Crystal record: Ca3Pt3Ni2PdGe6 (F222)

This crystal was built from CaCoPdGe2 (I-4m2) by replacing Co by Pt, then replacing 66.7% of the Pd by Ni in an ordered pattern.

How was it computed?
The DFT code relaxed the cell in PBEsol, with the DFT code's soft PAW datasets, plane waves to 420 eV, Gaussian smearing of 0.1 eV. That geometry also served for the hybrid HSE06.

Computing times, on virtual CPUs of a shared AMD EPYC server
Method | k-points | One run
PBEsol | 7×7×7 | 3.7 min on 1 CPU
r2SCAN | 7×7×7 | 1.9 min on 2 CPUs
HSE06 | 7×7×7 | 2.5 min on 16 CPUs
HSE12 | 7×7×7 | 2.4 min on 16 CPUs
One run is the wall time to compute the 15-atom cell from scratch, at fixed geometry with those k-points, plus any analysis of its bands, orbitals and charges, which differs between methods.

The properties listed below are for a state with no moment on Ni. HSE06 tends to make a metal's bands too wide and its moments too large, so a GGA is often nearer to measurement. The density of states is a broadened average over interpolated bands, and can be 20% or more from the value at the Fermi level itself.

Where are the atoms?
The crystal is orthorhombic (F222). Its primitive cell in POSCAR format:
Ca3Pt3Ni2PdGe6
1.0
-2.0921 -2.0921 5.0459
2.0921 2.0921 5.0459
-8.391 4.2068 0
Ca Pt Ge Pd Ni
3 3 6 1 2
Direct
0.9997 0.0003 0.0006
0.3333 0.6667 0.3333
0.667 0.333 0.666
0.0833 0.4167 0.8333
0.4186 0.0814 0.1629
0.7481 0.7519 0.5038
0.3514 0.3988 0.0108
0.7078 0.0412 0.3333
0.0655 0.6848 0.6558
0.2786 0.9711 0.6558
0.6377 0.612 0.0108
0.9588 0.2922 0.3333
0.5833 0.9167 0.8333
0.9098 0.5902 0.1805
0.2569 0.2431 0.4862

What is known of its stability?
At 0 K, PBEsol finds no imaginary vibration at the zone centre, though the machine-learned potential MACE-MPA-0 finds a vibration that is very soft or unstable. Its PBEsol energy of mixing from CaPtPdGe2 and CaPtNiGe2 in the I-4m2 structure is −7 meV/atom.

What does the calculation predict?
Property | Method and value
Formation energy (eV/atom) | PBEsol gives −0.703
Volume per atom (Å³) | PBEsol gives 17.73
Bulk modulus (GPa) | PBEsol gives 103
Density of states within 0.4 eV of E_F (states/eV per atom) | PBEsol gives 0.55, HSE06 gives 0.41

It has no band gap in PBEsol. It has none in HSE06 or HSE12 either.